Relaxed structures: Mg7TiH16

One point defect at a time was put into Mg7TiH16: Mg vacancy (site 1 of 2); Mg vacancy (site 2 of 2); Ti interstitial. The perfect cell has 24 atoms. Its lattice was held, and the atoms relaxed.

Mg7TiH16 (Fm-3m), spin-polarized, relaxed in r2SCAN (our DFT code):
{"group": "Fm-3m", "cell": {"a": 9.353}, "sites": [["H", "32f", 0.1208, 0.1208, 0.3792], ["H", "32f", 0.1266, 0.1266, 0.1266], ["Mg", "4a", 0, 0, 0], ["Mg", "24d", 0, 0.25, 0.25], ["Ti", "4b", 0, 0, 0.5]]}

Mg7TiH16 (Fm-3m), spin-polarized, relaxed in PBEsol (our DFT code):
{"group": "Fm-3m", "cell": {"a": 9.327}, "sites": [["H", "32f", 0.1192, 0.1192, 0.3808], ["H", "32f", 0.1271, 0.1271, 0.1271], ["Mg", "4a", 0, 0, 0], ["Mg", "24d", 0, 0.25, 0.25], ["Ti", "4b", 0, 0, 0.5]]}

Mg7TiH16 (Fm-3m), spin-polarized, relaxed in rMS-RPBEl (VASP):
{"group": "Fm-3m", "cell": {"a": 9.461}, "sites": [["H", "32f", 0.1206, 0.1206, 0.3794], ["H", "32f", 0.1267, 0.1267, 0.1267], ["Mg", "4a", 0, 0, 0], ["Mg", "24d", 0, 0.25, 0.25], ["Ti", "4b", 0, 0, 0.5]]}

A neutral Mg vacancy (site 1 of 2) in Mg7TiH16 (Fm-3m), 24-atom cell, spin-polarized, relaxed in r2SCAN (our DFT code):
{"group": "Fm-3m", "cell": {"a": 9.353}, "sites": [["H", "32f", 0.1136, 0.1136, 0.3864], ["H", "32f", 0.1424, 0.1424, 0.1424], ["Mg", "24d", 0, 0.25, 0.25], ["Ti", "4b", 0, 0, 0.5]]}

A neutral Mg vacancy (site 1 of 2) in Mg7TiH16 (Fm-3m), 24-atom cell, spin-polarized, relaxed in PBEsol (our DFT code):
{"group": "Fm-3m", "cell": {"a": 9.327}, "sites": [["H", "32f", 0.1133, 0.1133, 0.3867], ["H", "32f", 0.1419, 0.1419, 0.1419], ["Mg", "24d", 0, 0.25, 0.25], ["Ti", "4b", 0, 0, 0.5]]}

A neutral Mg vacancy (site 1 of 2) in Mg7TiH16 (Fm-3m), 24-atom cell, spin-polarized, relaxed in rMS-RPBEl (VASP):
{"group": "Fm-3m", "cell": {"a": 9.461}, "sites": [["H", "32f", 0.1133, 0.1133, 0.3867], ["H", "32f", 0.1426, 0.1426, 0.1426], ["Mg", "24d", 0, 0.25, 0.25], ["Ti", "4b", 0, 0, 0.5]]}

A neutral Mg vacancy (site 2 of 2) in Mg7TiH16 (Fm-3m), 24-atom cell, spin-polarized, relaxed in r2SCAN (our DFT code):
{"group": "Immm", "cell": {"a": 6.614, "b": 6.614, "c": 9.353}, "sites": [["H", "8l", 0, 0.2171, 0.3698], ["H", "8l", 0, 0.2778, 0.1282], ["H", "8m", 0.2221, 0, 0.1416], ["H", "8m", 0.2387, 0, 0.3924], ["Mg", "2a", 0, 0, 0], ["Mg", "2d", 0, 0.5, 0], ["Mg", "8k", 0.25, 0.25, 0.25], ["Ti", "2c", 0, 0, 0.5]]}

A neutral Mg vacancy (site 2 of 2) in Mg7TiH16 (Fm-3m), 24-atom cell, spin-polarized, relaxed in PBEsol (our DFT code):
{"group": "Immm", "cell": {"a": 6.595, "b": 6.595, "c": 9.327}, "sites": [["H", "8l", 0, 0.2209, 0.3732], ["H", "8l", 0, 0.2777, 0.1292], ["H", "8m", 0.2242, 0, 0.1404], ["H", "8m", 0.237, 0, 0.3919], ["Mg", "2a", 0, 0, 0], ["Mg", "2d", 0, 0.5, 0], ["Mg", "8k", 0.25, 0.25, 0.25], ["Ti", "2c", 0, 0, 0.5]]}

A neutral Mg vacancy (site 2 of 2) in Mg7TiH16 (Fm-3m), 24-atom cell, spin-polarized, relaxed in rMS-RPBEl (VASP):
{"group": "Immm", "cell": {"a": 6.69, "b": 6.69, "c": 9.461}, "sites": [["H", "8l", 0, 0.2168, 0.3703], ["H", "8l", 0, 0.2787, 0.1285], ["H", "8m", 0.2215, 0, 0.1419], ["H", "8m", 0.2382, 0, 0.3926], ["Mg", "2a", 0, 0, 0], ["Mg", "2d", 0, 0.5, 0], ["Mg", "8k", 0.25, 0.25, 0.25], ["Ti", "2c", 0, 0, 0.5]]}

A neutral Ti interstitial in Mg7TiH16 (Fm-3m), 24-atom cell, spin-polarized, relaxed in r2SCAN (our DFT code):
{"group": "I4mm", "cell": {"a": 6.614, "c": 9.353}, "sites": [["H", "8d", 0, 0.2284, 0.3765], ["H", "8d", 0, 0.2444, 0.1377], ["H", "8d", 0, 0.2507, 0.6136], ["H", "8d", 0, 0.2594, 0.8777], ["Mg", "2a", 0, 0, 0.9746], ["Mg", "4b", 0, 0.5, 0.4991], ["Mg", "8c", 0.2242, 0.2242, 0.7463], ["Ti", "2a", 0, 0, 0.2489], ["Ti", "2a", 0, 0, 0.5172]]}

A neutral Ti interstitial in Mg7TiH16 (Fm-3m), 24-atom cell, spin-polarized, relaxed in PBEsol (our DFT code):
{"group": "I4mm", "cell": {"a": 6.595, "c": 9.327}, "sites": [["H", "8d", 0, 0.2242, 0.3774], ["H", "8d", 0, 0.2436, 0.1391], ["H", "8d", 0, 0.25, 0.6108], ["H", "8d", 0, 0.2624, 0.8785], ["Mg", "2a", 0, 0, 0.9753], ["Mg", "4b", 0, 0.5, 0.4997], ["Mg", "8c", 0.2232, 0.2232, 0.7458], ["Ti", "2a", 0, 0, 0.2501], ["Ti", "2a", 0, 0, 0.5148]]}

A neutral Ti interstitial in Mg7TiH16 (Fm-3m), 24-atom cell, spin-polarized, relaxed in rMS-RPBEl (VASP):
{"group": "I4mm", "cell": {"a": 6.69, "c": 9.461}, "sites": [["H", "8d", 0, 0.2273, 0.3765], ["H", "8d", 0, 0.2441, 0.1385], ["H", "8d", 0, 0.2502, 0.6137], ["H", "8d", 0, 0.2595, 0.8774], ["Mg", "2a", 0, 0, 0.9747], ["Mg", "4b", 0, 0.5, 0.4991], ["Mg", "8c", 0.2246, 0.2246, 0.746], ["Ti", "2a", 0, 0, 0.2487], ["Ti", "2a", 0, 0, 0.5163]]}
